Relaxed structures: In6NP3Sb2

In In6NP3Sb2, every In atom was replaced by B or Ga. Each began in the structure of In6NP3Sb2, and the atoms and the lattice relaxed within its symmetry.

Ga6NP3Sb2 (P3m1), held on the lattice of In6NP3Sb2, relaxed in r2SCAN (VASP):
{"group": "P3m1", "cell": {"a": 4.211, "c": 20.966}, "sites": [["Ga", "1a", 0, 0, 0.0289], ["Ga", "1a", 0, 0, 0.4705], ["Ga", "1b", "1/3", "2/3", 0.1521], ["Ga", "1b", "1/3", "2/3", 0.6662], ["Ga", "1c", "2/3", "1/3", 0.3114], ["Ga", "1c", "2/3", "1/3", 0.8659], ["N", "1b", "1/3", "2/3", 0.0573], ["P", "1a", 0, 0, 0.3527], ["P", "1a", 0, 0, 0.9038], ["P", "1c", "2/3", "1/3", 0.1935], ["Sb", "1b", "1/3", "2/3", 0.5274], ["Sb", "1c", "2/3", "1/3", 0.72]]}

Ga6NP3Sb2 (P3m1), held on the lattice of In6NP3Sb2, relaxed in PBE (VASP):
{"group": "P3m1", "cell": {"a": 4.253, "c": 21.199}, "sites": [["Ga", "1a", 0, 0, 0.0302], ["Ga", "1a", 0, 0, 0.469], ["Ga", "1b", "1/3", "2/3", 0.1526], ["Ga", "1b", "1/3", "2/3", 0.665], ["Ga", "1c", "2/3", "1/3", 0.3111], ["Ga", "1c", "2/3", "1/3", 0.8675], ["N", "1b", "1/3", "2/3", 0.0584], ["P", "1a", 0, 0, 0.3521], ["P", "1a", 0, 0, 0.9042], ["P", "1c", "2/3", "1/3", 0.1938], ["Sb", "1b", "1/3", "2/3", 0.5265], ["Sb", "1c", "2/3", "1/3", 0.7197]]}
